Crystal record: InGa2BPN3 (Cm)

InGa2BPN3 was derived from InGa2BAs4 (Cm; itself made from GaAs by substitution) by replacing 25% of the As by P in an ordered pattern, then replacing As by N.

How was it computed?
The geometry is from r2SCAN (our DFT code, 500 eV cutoff) under symmetry constraints. Values from the hybrid HSE06 (our DFT code) and PBEsol (our DFT code) follow a separate relaxation.

Computing times, on virtual CPUs of a shared AMD EPYC server
Method | k-points | One run
r2SCAN (our DFT code) | 8×8×5 | 90 s on 1 CPU
PBEsol (our DFT code) | 8×8×5 | 54 s on 1 CPU
MGGAC (VASP) | 8×8×5 | not given
HISS (our DFT code) | 8×8×5 | 91 s on 4 CPUs
HSE06 (our DFT code) | 8×8×5 | 93 s on 4 CPUs
One run is the wall time to compute the 8-atom cell from scratch, at fixed geometry with those k-points, plus any analysis of its bands, orbitals and charges, which differs between methods.

A machine-learned potential finds that this structure, once disturbed, distorts and gains at least 139 meV per atom. The formation energy's elemental references include orthorhombic P.

Where are the atoms?
data_InGa2BPN3
_symmetry_space_group_name_H-M 'Cm'
_symmetry_Int_Tables_number 8
_cell_length_a 10.795
_cell_length_b 3.299
_cell_length_c 5.782
_cell_angle_alpha 90
_cell_angle_beta 100.89
_cell_angle_gamma 90
loop_
_atom_site_label
_atom_site_fract_x
_atom_site_fract_y
_atom_site_fract_z
B1 0.2386 0 0.7729
Ga1 0.9901 0 0.9891
Ga2 0.7358 0 0.1994
P1 0.301 0 0.4691
N1 0.5522 0 0.1534
N2 0.8028 0 0.9098
N3 0.0987 0 0.7412
In1 0.5308 0 0.515

What does the calculation predict?
Property | r2SCAN | HSE06 | PBEsol
Band gap (eV) | 0.16 | 0.66 | 0.00
Formation energy (eV/atom) | −0.222 | −0.129 | −0.183
Volume per atom (Å³) | 12.64 | 12.55 | 12.51
Harmonic-mean electron mass (m_e) | n/a | 0.208 | n/a

The r2SCAN gap is so narrow that the bands may be crossed or inverted. The hybrid HISS in our DFT code disagrees on the band gap, giving 1.30 eV. Local-orbital LDA in the program CP2K disagrees on the formation energy, giving −0.354 eV/atom.

What is known of its stability?
At 0 K, r2SCAN finds it unstable, with imaginary vibration at the zone centre (down to 497i cm⁻¹).